ScIr2Co (P4/mmm)

ScIr2Co was modelled from ZrIr2Co (P4/mmm) by replacing Zr by Sc.

Structure relaxed by PBEsol in the program VASP. Also run on that structure: the hybrid HSE06 (our DFT code) and r2SCAN (Quantum ESPRESSO). Relaxed separately: the machine-learned potential SevenNet-l3i5.

Computing times, on virtual CPUs of a shared AMD EPYC server
Method | k-points | One run
PBEsol (VASP) | 9×9×10 | not given
r2SCAN (Quantum ESPRESSO) | 9×9×10 | 4 min on 12 CPUs
HSE06 (our DFT code) | 7×7×8 | not given
RPA@PBEsol (VASP) | n/a | not given
SevenNet-l3i5 | n/a | under 1 s on 1 CPU
PBEsol+DMFT (w2dynamics) | 16×16×16 | not given
One run is the wall time to compute the 4-atom cell from scratch, at fixed geometry with those k-points, plus any analysis of its bands, orbitals and charges, which differs between methods. The RPA's time for a cell covers about twenty starts of its program, on the primitive cell and several k-meshes, which count as one run. DMFT's k-points and times are for primitive cells, which can have fewer atoms, and one run covers its bands and all the iterations of its loop.

The Fermi velocity is from interpolated bands, which at times puts it 10 to 20% too low. HSE06 tends to make a metal's bands too wide and its moments too large, so a GGA is often nearer to measurement. The density of states is a broadened average over interpolated bands, and can be 20% or more from the value at the Fermi level itself. The spins were started parallel, and another order may lie lower.

The crystal is tetragonal (P4/mmm). Its primitive cell in fractional coordinates:
a, b, c = 3.851, 3.851, 3.763 Å; α, β, γ = 90°, 90°, 90°
Co 0.5 0.5 0
Sc 0 0 0
Ir 0 0.5 0.5
Ir 0.5 0 0.5

Formation energy (eV/atom): PBEsol gives −0.430, SevenNet-l3i5 gives −0.431
Spin moment per atom (μB): PBEsol gives 0.16, HSE06 gives 0.62, r2SCAN gives 0.61
Volume per atom (Å³): PBEsol gives 13.95, SevenNet-l3i5 gives 14.79
Bulk modulus (GPa): SevenNet-l3i5 gives 213
Density of states at E_F (states/eV per atom): PBEsol gives 1.16, HSE06 gives 0.62, r2SCAN gives 0.92
Mean Fermi velocity (10⁵ m/s): PBEsol gives 3.3, r2SCAN gives 4.0

It has no band gap in PBEsol, and the states at the Fermi level are mainly Co d and Ir d. It has none in HSE06 either. Dynamical mean-field theory (PBEsol+DMFT in w2dynamics; U = 7.3 eV and J = 0.88 eV on Co d) describes the paramagnet at 600 K. Such results depend on U and J. The paramagnet is a Fermi liquid. It has a mass enhancement of 1.4 and no large unscreened d moment.

At 0 K, SevenNet-l3i5 finds no imaginary vibration in a supercell of 32 atoms. The RPA's numerical error is about 5 meV per atom in a crystal with a clear gap and 15 in one without (40 in a magnetic metal), or at times three times that, so it doesn't resolve smaller differences. Its formation energies count from magnetic elements whose own energies can be 0.1 to 0.2 eV per atom off. In RPA@PBEsol (VASP), at the PBEsol geometry and so with some strain energy, this crystal's formation energy from the elements is −0.437 eV/atom.